Relaxed structures: Ti5Zn2Ga5

One point defect at a time was put into Ti5Zn2Ga5: Ti vacancy (next to 6 Ga, 2 Ti and 4 Zn); Zn vacancy. The perfect cell has 36 atoms. Its lattice was held, and the atoms relaxed.

Ti5Zn2Ga5 (C2/m), relaxed in PBEsol:
{"group": "C2/m", "cell": {"a": 13.532, "b": 4.066, "c": 8.421, "beta": 127.81}, "sites": [["Ga", "2d", 0, 0.5, 0.5], ["Ga", "4i", 0.0684, 0.5, 0.2668], ["Ga", "4i", 0.2385, 0.5, 0.7887], ["Ti", "2a", 0, 0, 0], ["Ti", "4i", 0.0961, 0, 0.7783], ["Ti", "4i", 0.1764, 0, 0.5246], ["Zn", "4i", 0.152, 0.5, 0.0389]]}

Ti5Zn2Ga5 (C2/m), relaxed in r2SCAN+SOC:
{"group": "C2/m", "cell": {"a": 13.644, "b": 4.081, "c": 8.512, "beta": 128.08}, "sites": [["Ga", "2d", 0, 0.5, 0.5], ["Ga", "4i", 0.0682, 0.5, 0.2682], ["Ga", "4i", 0.238, 0.5, 0.7903], ["Ti", "2a", 0, 0, 0], ["Ti", "4i", 0.0967, 0, 0.78], ["Ti", "4i", 0.1766, 0, 0.527], ["Zn", "4i", 0.1514, 0.5, 0.0398]]}

A neutral Ti vacancy (next to 6 Ga, 2 Ti and 4 Zn) in Ti5Zn2Ga5 (C2/m), 36-atom cell, relaxed in r2SCAN:
{"group": "C2/m", "cell": {"a": 13.647, "b": 12.247, "c": 8.509, "beta": 128.08}, "sites": [["Ga", "2d", 0, 0.5, 0.5], ["Ga", "4h", 0, 0.1671, 0.5], ["Ga", "4i", 0.0649, 0.5, 0.265], ["Ga", "4i", 0.2446, 0.5, 0.7787], ["Ga", "8j", 0.0662, 0.161, 0.2633], ["Ga", "8j", 0.2384, 0.1673, 0.7871], ["Ti", "4g", 0, 0.3352, 0], ["Ti", "4i", 0.0968, 0, 0.782], ["Ti", "4i", 0.1775, 0, 0.5262], ["Ti", "8j", 0.1, 0.333, 0.784], ["Ti", "8j", 0.1725, 0.3318, 0.5194], ["Zn", "4i", 0.1539, 0.5, 0.0425], ["Zn", "8j", 0.149, 0.1645, 0.0427]]}

A neutral Ti vacancy (next to 6 Ga, 2 Ti and 4 Zn) in Ti5Zn2Ga5 (C2/m), 36-atom cell, relaxed in PBEsol:
{"group": "C2/m", "cell": {"a": 13.532, "b": 12.198, "c": 8.421, "beta": 127.81}, "sites": [["Ga", "2d", 0, 0.5, 0.5], ["Ga", "4h", 0, 0.1665, 0.5], ["Ga", "4i", 0.0654, 0.5, 0.2646], ["Ga", "4i", 0.2465, 0.5, 0.7729], ["Ga", "8j", 0.0663, 0.159, 0.2596], ["Ga", "8j", 0.2388, 0.167, 0.7864], ["Ti", "4g", 0, 0.3348, 0], ["Ti", "4i", 0.0964, 0, 0.7812], ["Ti", "4i", 0.1777, 0, 0.5256], ["Ti", "8j", 0.099, 0.3334, 0.7815], ["Ti", "8j", 0.1723, 0.33, 0.5162], ["Zn", "4i", 0.1537, 0.5, 0.041], ["Zn", "8j", 0.1512, 0.1649, 0.0412]]}

A neutral Zn vacancy in Ti5Zn2Ga5 (C2/m), 36-atom cell, relaxed in r2SCAN:
35
Lattice="5.2194 0 -6.7208 -6.8235 -6.1234 0.0292 -6.8235 6.1234 0.0292" pbc="T T T"
Zn 0.273 -4.074 -6.43
Zn 0.273 -0.008 -6.43
Zn 0.204 4.082 -6.407
Ga -5.947 0.004 -5.256
Ti 2.746 -0.02 -5.253
Ga 0.877 2.037 -5.285
Ti -4.085 -2.041 -5.23
Ga 0.788 -2.041 -5.23
Ti -4.077 2.061 -5.223
Ga -2.136 4.082 -4.99
Ga -2.079 -4.084 -4.923
Ga -2.079 0.002 -4.923
Ti -6.488 -2.041 -3.486
Ti 0.339 0.016 -3.503
Ti -6.485 2.025 -3.473
Ga -4.163 -4.082 -3.309
Ga -4.163 0 -3.309
Ga -4.213 4.082 -3.345
Ti -1.934 -2.041 -3.189
Ti -1.947 2.023 -3.169
Ti -8.77 0.018 -3.139
Ga -6.339 -4.085 -1.764
Ga -6.339 0.003 -1.764
Ga -6.334 4.082 -1.777
Ti -4.339 2.039 -1.453
Ga -9.281 -2.041 -1.401
Ti -4.342 -2.041 -1.435
Ti -11.162 0.002 -1.424
Ga -2.428 -0.172 -1.296
Ga -9.251 2.213 -1.267
Zn -8.704 -4.113 -0.265
Zn -8.704 0.031 -0.265
Ti -6.845 -2.041 -0.013
Ti -0.023 -0.017 -0.026
Ti -6.847 2.058 0.004

A neutral Zn vacancy in Ti5Zn2Ga5 (C2/m), 36-atom cell, relaxed in PBEsol:
35
Lattice="5.1545 0 -6.6587 -6.766 -6.099 0.0077 -6.766 6.099 0.0077" pbc="T T T"
Zn 0.265 -4.057 -6.394
Zn 0.265 -0.009 -6.394
Zn 0.196 4.066 -6.371
Ti -4.067 -2.033 -5.202
Ga 0.753 -2.033 -5.186
Ga -5.917 0.005 -5.228
Ti 2.708 -0.021 -5.195
Ga 0.849 2.028 -5.236
Ti -4.058 2.054 -5.188
Ga -2.143 4.066 -4.978
Ga -2.069 -4.066 -4.909
Ga -2.069 0 -4.909
Ti -6.46 -2.033 -3.476
Ti 0.312 0.013 -3.465
Ti -6.454 2.02 -3.457
Ga -4.131 -4.065 -3.295
Ga -4.131 -0.001 -3.295
Ga -4.199 4.066 -3.328
Ti -1.93 -2.033 -3.207
Ti -8.704 0.018 -3.164
Ti -1.938 2.015 -3.172
Ga -6.302 -4.068 -1.768
Ga -6.302 0.002 -1.768
Ga -6.326 4.066 -1.763
Ti -4.316 -2.033 -1.453
Ti -11.077 0.004 -1.459
Ti -4.311 2.029 -1.466
Ga -9.198 -2.033 -1.428
Ga -2.382 -0.204 -1.288
Ga -9.148 2.237 -1.28
Zn -8.641 -4.105 -0.296
Zn -8.641 0.039 -0.296
Ti -6.788 -2.033 -0.033
Ti -0.009 -0.006 -0.007
Ti -6.775 2.039 0

A neutral Zn vacancy in Ti5Zn2Ga5 (C2/m), 36-atom cell, relaxed in r2SCAN+SOC:
35
Lattice="5.2197 0 -6.7235 -6.8222 -6.1221 0.0306 -6.8222 6.1221 0.0306" pbc="T T T"
Zn 0.273 -4.073 -6.431
Zn 0.273 -0.008 -6.431
Zn 0.204 4.081 -6.41
Ga -5.944 0.003 -5.257
Ti 2.747 -0.021 -5.256
Ga 0.878 2.038 -5.288
Ti -4.083 -2.041 -5.233
Ga 0.789 -2.041 -5.228
Ti -4.075 2.062 -5.226
Ga -2.134 4.081 -4.991
Ga -2.079 -4.085 -4.923
Ga -2.079 0.003 -4.923
Ti -6.484 -2.041 -3.487
Ti 0.34 0.019 -3.504
Ti -6.483 2.022 -3.473
Ga -4.163 -4.081 -3.309
Ga -4.163 0 -3.309
Ga -4.209 4.081 -3.345
Ti -1.933 -2.041 -3.189
Ti -1.947 2.023 -3.169
Ti -8.769 0.017 -3.138
Ga -6.338 -4.083 -1.763
Ga -6.338 0.002 -1.763
Ga -6.33 4.081 -1.78
Ti -4.338 2.038 -1.451
Ga -9.279 -2.041 -1.398
Ti -4.34 -2.041 -1.432
Ti -11.16 0.002 -1.42
Ga -2.428 -0.171 -1.297
Ga -9.25 2.212 -1.266
Zn -8.702 -4.113 -0.263
Zn -8.702 0.031 -0.263
Ti -6.843 -2.041 -0.009
Ti -0.023 -0.019 -0.027
Ti -6.846 2.059 0.004
